NbRuSi2 (I-4m2)

This crystal was modelled from NbRuAl2 (I-4m2; itself made from NbAl3 by substitution) by replacing Al by Si.

Method
PBEsol: plane-wave DFT, gave the structure
PET-OMat-S: machine-learned potential, relaxed for itself

Computing times, on virtual CPUs of a shared Intel Xeon (Granite Rapids) server
Method | k-points | One run
PBEsol | 10×10×10 | 31 s on 1 CPU
PET-OMat-S | n/a | under 1 s on 1 CPU
One run is the wall time to compute the 4-atom cell from scratch, at fixed geometry with those k-points, plus any analysis of its bands, orbitals and charges, which differs between methods.

A machine-learned potential finds that this structure, once disturbed, distorts and gains at least 134 meV per atom. The density of states is a broadened average over interpolated bands, and can be 20% or more from the value at the Fermi level itself. PBEsol: This metal's phonons change too much with the k-mesh or smearing to give. The Fermi velocity is from interpolated bands, which at times puts it 10 to 20% too low.

Structure
The crystal is tetragonal (I-4m2). Its primitive cell in extended XYZ format, in Å:
4
Lattice="0 -3.635 0 -3.635 0 0 1.8175 -1.8175 -4.2478" pbc="T T T"
Si -1.817 -1.817 0
Si 0 -1.817 -2.124
Nb 0 0 0
Ru -1.817 -3.635 -2.124

Properties
Method | Formation energy (eV/atom) | Volume per atom (Å³) | Density of states at E_F (states/eV per atom) | Mean Fermi velocity (10⁵ m/s)
PBEsol | −0.349 | 14.03 | 0.79 | 3.8
PET-OMat-S | −0.284 | 14.48 | n/a | n/a

It has no band gap in PBEsol, and the states at the Fermi level are mainly Ru d and Nb d.

Stability
At 0 K, PBEsol finds no imaginary vibration at the zone centre, though PET-OMat-S finds a vibration that is very soft or unstable.